Relaxed structures: CuAlS2

In CuAlS2, every S atom was replaced by Se or Te. Each began in the structure of CuAlS2, and the atoms and the lattice relaxed within its symmetry.

CuAlS2 (P-4m2), relaxed in PBEsol (our DFT code):
{"group": "P-4m2", "cell": {"a": 3.7, "c": 5.265}, "sites": [["Al", "1c", 0.5, 0.5, 0.5], ["Cu", "1a", 0, 0, 0], ["S", "2g", 0, 0.5, 0.2481]]}

CuAlS2 (P-4m2), relaxed in PBEsol+D3 (GPAW):
{"group": "P-4m2", "cell": {"a": 3.683, "c": 5.247}, "sites": [["Al", "1c", 0.5, 0.5, 0.5], ["Cu", "1a", 0, 0, 0], ["S", "2g", 0, 0.5, 0.2486]]}

CuAlS2 (P-4m2), relaxed in SCAN+rVV10 (VASP):
{"group": "P-4m2", "cell": {"a": 3.696, "c": 5.278}, "sites": [["Al", "1c", 0.5, 0.5, 0.5], ["Cu", "1a", 0, 0, 0], ["S", "2g", 0, 0.5, 0.2518]]}

CuAlSe2 (P-4m2), relaxed in r2SCAN (our DFT code):
{"group": "P-4m2", "cell": {"a": 3.913, "c": 5.636}, "sites": [["Al", "1c", 0.5, 0.5, 0.5], ["Cu", "1a", 0, 0, 0], ["Se", "2g", 0, 0.5, 0.2485]]}

CuAlSe2 (P-4m2), relaxed in PBEsol (our DFT code):
{"group": "P-4m2", "cell": {"a": 3.905, "c": 5.577}, "sites": [["Al", "1c", 0.5, 0.5, 0.5], ["Cu", "1a", 0, 0, 0], ["Se", "2g", 0, 0.5, 0.2439]]}

CuAlSe2 (P-4m2), relaxed in PBEsol+D3 (GPAW):
{"group": "P-4m2", "cell": {"a": 3.881, "c": 5.533}, "sites": [["Al", "1c", 0.5, 0.5, 0.5], ["Cu", "1a", 0, 0, 0], ["Se", "2g", 0, 0.5, 0.2442]]}

CuAlSe2 (P-4m2), relaxed in SCAN+rVV10 (VASP):
{"group": "P-4m2", "cell": {"a": 3.902, "c": 5.584}, "sites": [["Al", "1c", 0.5, 0.5, 0.5], ["Cu", "1a", 0, 0, 0], ["Se", "2g", 0, 0.5, 0.2472]]}

CuAlTe2 (P-4m2), relaxed in r2SCAN (our DFT code):
{"group": "P-4m2", "cell": {"a": 4.247, "c": 6.068}, "sites": [["Al", "1c", 0.5, 0.5, 0.5], ["Cu", "1a", 0, 0, 0], ["Te", "2g", 0, 0.5, 0.2389]]}

CuAlTe2 (P-4m2), relaxed in PBEsol (our DFT code):
{"group": "P-4m2", "cell": {"a": 4.226, "c": 6.007}, "sites": [["Al", "1c", 0.5, 0.5, 0.5], ["Cu", "1a", 0, 0, 0], ["Te", "2g", 0, 0.5, 0.2351]]}

CuAlTe2 (P-4m2), relaxed in PBEsol+D3 (GPAW):
{"group": "P-4m2", "cell": {"a": 4.198, "c": 5.945}, "sites": [["Al", "1c", 0.5, 0.5, 0.5], ["Cu", "1a", 0, 0, 0], ["Te", "2g", 0, 0.5, 0.2353]]}

CuAlTe2 (P-4m2), relaxed in SCAN+rVV10 (VASP):
{"group": "P-4m2", "cell": {"a": 4.218, "c": 6.011}, "sites": [["Al", "1c", 0.5, 0.5, 0.5], ["Cu", "1a", 0, 0, 0], ["Te", "2g", 0, 0.5, 0.2357]]}

CuAlSe2 (P-4m2), held on the lattice of CuAlS2, relaxed in r2SCAN (our DFT code):
{"group": "P-4m2", "cell": {"a": 3.709, "c": 5.325}, "sites": [["Al", "1c", 0.5, 0.5, 0.5], ["Cu", "1a", 0, 0, 0], ["Se", "2g", 0, 0.5, 0.2451]]}

CuAlSe2 (P-4m2), held on the lattice of CuAlS2, relaxed in PBEsol (our DFT code):
{"group": "P-4m2", "cell": {"a": 3.7, "c": 5.265}, "sites": [["Al", "1c", 0.5, 0.5, 0.5], ["Cu", "1a", 0, 0, 0], ["Se", "2g", 0, 0.5, 0.2422]]}

CuAlSe2 (P-4m2), held on the lattice of CuAlS2, relaxed in PBEsol+D3 (GPAW):
{"group": "P-4m2", "cell": {"a": 3.683, "c": 5.247}, "sites": [["Al", "1c", 0.5, 0.5, 0.5], ["Cu", "1a", 0, 0, 0], ["Se", "2g", 0, 0.5, 0.2427]]}

CuAlSe2 (P-4m2), held on the lattice of CuAlS2, relaxed in SCAN+rVV10 (VASP):
{"group": "P-4m2", "cell": {"a": 3.696, "c": 5.278}, "sites": [["Al", "1c", 0.5, 0.5, 0.5], ["Cu", "1a", 0, 0, 0], ["Se", "2g", 0, 0.5, 0.244]]}
